Relaxed structures: Fe6Co5Ni

Biaxial strain was applied to Fe6Co5Ni in the (001) plane. Positive strain is tensile. The atoms and the rest of the lattice relaxed, so that the only stress is the imposed one.

Fe6Co5Ni (Cmmm), -1% biaxial strain in the (001) plane, spin-polarized, relaxed in r2SCAN:
{"group": "Cmmm", "cell": {"a": 3.979, "b": 11.932, "c": 5.736}, "sites": [["Co", "2c", 0, 0.5, 0.5], ["Co", "4i", 0, 0.165, 0], ["Co", "4j", 0, 0.1665, 0.5], ["Fe", "4k", 0, 0, 0.2532], ["Fe", "8n", 0, 0.3322, 0.2508], ["Ni", "2b", 0, 0.5, 0]]}

Fe6Co5Ni (Cmmm), -1% biaxial strain in the (001) plane, spin-polarized, relaxed in PBEsol:
{"group": "Cmmm", "cell": {"a": 3.914, "b": 11.745, "c": 5.709}, "sites": [["Co", "2c", 0, 0.5, 0.5], ["Co", "4i", 0, 0.1648, 0], ["Co", "4j", 0, 0.1665, 0.5], ["Fe", "4k", 0, 0, 0.2536], ["Fe", "8n", 0, 0.3325, 0.2513], ["Ni", "2b", 0, 0.5, 0]]}

Fe6Co5Ni (Cmmm), -0.5% biaxial strain in the (001) plane, spin-polarized, relaxed in r2SCAN:
{"group": "Cmmm", "cell": {"a": 3.999, "b": 11.992, "c": 5.703}, "sites": [["Co", "2c", 0, 0.5, 0.5], ["Co", "4i", 0, 0.1651, 0], ["Co", "4j", 0, 0.1664, 0.5], ["Fe", "4k", 0, 0, 0.253], ["Fe", "8n", 0, 0.3322, 0.2508], ["Ni", "2b", 0, 0.5, 0]]}

Fe6Co5Ni (Cmmm), -0.5% biaxial strain in the (001) plane, spin-polarized, relaxed in PBEsol:
{"group": "Cmmm", "cell": {"a": 3.933, "b": 11.804, "c": 5.665}, "sites": [["Co", "2c", 0, 0.5, 0.5], ["Co", "4i", 0, 0.1649, 0], ["Co", "4j", 0, 0.1665, 0.5], ["Fe", "4k", 0, 0, 0.2532], ["Fe", "8n", 0, 0.3324, 0.2512], ["Ni", "2b", 0, 0.5, 0]]}

Fe6Co5Ni (Cmmm), +0.5% biaxial strain in the (001) plane, spin-polarized, relaxed in r2SCAN:
{"group": "Cmmm", "cell": {"a": 4.039, "b": 12.113, "c": 5.636}, "sites": [["Co", "2c", 0, 0.5, 0.5], ["Co", "4i", 0, 0.1653, 0], ["Co", "4j", 0, 0.1664, 0.5], ["Fe", "4k", 0, 0, 0.2526], ["Fe", "8n", 0, 0.3322, 0.2508], ["Ni", "2b", 0, 0.5, 0]]}

Fe6Co5Ni (Cmmm), +0.5% biaxial strain in the (001) plane, spin-polarized, relaxed in PBEsol:
{"group": "Cmmm", "cell": {"a": 3.973, "b": 11.923, "c": 5.584}, "sites": [["Co", "2c", 0, 0.5, 0.5], ["Co", "4i", 0, 0.1652, 0], ["Co", "4j", 0, 0.1663, 0.5], ["Fe", "4k", 0, 0, 0.2524], ["Fe", "8n", 0, 0.3323, 0.2509], ["Ni", "2b", 0, 0.5, 0]]}

Fe6Co5Ni (Cmmm), +1% biaxial strain in the (001) plane, spin-polarized, relaxed in r2SCAN:
{"group": "Cmmm", "cell": {"a": 4.059, "b": 12.173, "c": 5.606}, "sites": [["Co", "2c", 0, 0.5, 0.5], ["Co", "4i", 0, 0.1653, 0], ["Co", "4j", 0, 0.1664, 0.5], ["Fe", "4k", 0, 0, 0.2525], ["Fe", "8n", 0, 0.3322, 0.2508], ["Ni", "2b", 0, 0.5, 0]]}

Fe6Co5Ni (Cmmm), +1% biaxial strain in the (001) plane, spin-polarized, relaxed in PBEsol:
{"group": "Cmmm", "cell": {"a": 3.993, "b": 11.982, "c": 5.545}, "sites": [["Co", "2c", 0, 0.5, 0.5], ["Co", "4i", 0, 0.1653, 0], ["Co", "4j", 0, 0.1662, 0.5], ["Fe", "4k", 0, 0, 0.252], ["Fe", "8n", 0, 0.3323, 0.2508], ["Ni", "2b", 0, 0.5, 0]]}

Fe6Co5Ni (Cmmm), +1% biaxial strain in the (001) plane, other dimensions held, spin-polarized, relaxed in r2SCAN:
{"group": "Cmmm", "cell": {"a": 4.059, "b": 12.173, "c": 5.669}, "sites": [["Co", "2c", 0, 0.5, 0.5], ["Co", "4i", 0, 0.1653, 0], ["Co", "4j", 0, 0.1665, 0.5], ["Fe", "4k", 0, 0, 0.2529], ["Fe", "8n", 0, 0.3322, 0.2508], ["Ni", "2b", 0, 0.5, 0]]}

Fe6Co5Ni (Cmmm), +1% biaxial strain in the (001) plane, other dimensions held, spin-polarized, relaxed in PBEsol:
{"group": "Cmmm", "cell": {"a": 3.993, "b": 11.982, "c": 5.624}, "sites": [["Co", "2c", 0, 0.5, 0.5], ["Co", "4i", 0, 0.1652, 0], ["Co", "4j", 0, 0.1663, 0.5], ["Fe", "4k", 0, 0, 0.2526], ["Fe", "8n", 0, 0.3323, 0.2509], ["Ni", "2b", 0, 0.5, 0]]}
